Relaxed structures: Na2Au

Films of Na2Au with (101) faces were cut to different thicknesses. Each has the bulk's composition, and bare surfaces. The in-plane lattice was held at the bulk's, and all atoms relaxed.

The (101) surface of Na2Au (I4/mcm), 4.4 Å film, relaxed in PBEsol (Quantum ESPRESSO):
6
Lattice="5.853 0.0011 0 -1.3216 5.7019 0 0 0 15.8969" pbc="T T F"
Na 0.365 2.521 6.372
Na 3.496 0.129 6.937
Au -0.766 5.303 7.027
Au 0.768 3.999 8.87
Na 3.68 3.472 8.96
Na 0.958 1.079 9.525

The (101) surface of Na2Au (I4/mcm), 6.6 Å film, relaxed in PBEsol (Quantum ESPRESSO):
9
Lattice="5.853 0.0011 0 -1.3216 5.7019 0 0 0 18.1039" pbc="T T F"
Na 0.477 2.597 6.412
Na 3.527 0.15 6.961
Au -0.703 5.345 6.999
Na 3.611 3.401 8.64
Au 0.684 4.153 9.052
Na 0.611 1.133 9.463
Na 3.316 0.318 11.143
Au 2.158 3.072 11.105
Na -0.785 3.6 11.692

The (101) surface of Na2Au (I4/mcm), 8.8 Å film, relaxed in PBEsol (Quantum ESPRESSO):
12
Lattice="5.853 0.0011 0 -1.3216 5.7019 0 0 0 20.3109" pbc="T T F"
Na 0.34 2.545 6.374
Na 3.451 0.07 6.819
Au -0.784 5.308 7.038
Na 3.528 3.335 8.658
Au 0.667 4.092 9.035
Na 0.599 1.155 9.46
Na 3.369 0.344 10.851
Au 1.98 3.109 11.276
Na -0.882 3.865 11.653
Au 3.43 1.893 13.273
Na 0.517 1.429 13.492
Na 2.306 4.656 13.937

The (101) surface of Na2Au (I4/mcm), 11.0 Å film, relaxed in PBEsol (Quantum ESPRESSO):
15
Lattice="5.853 0.0011 0 -1.3216 5.7019 0 0 0 22.518" pbc="T T F"
Na 0.353 2.592 6.363
Na 3.483 0.116 6.804
Au -0.744 5.343 7.044
Na 3.539 3.412 8.65
Au 0.665 4.174 9.079
Na 0.621 1.214 9.425
Na 3.405 0.423 10.887
Au 2.026 3.127 11.259
Na 4.933 3.86 11.631
Na 0.48 1.326 13.093
Au 3.353 2.038 13.439
Na 1.961 4.665 13.868
Au 4.811 0.93 15.474
Na 4.616 3.867 15.714
Na 1.883 1.376 16.155
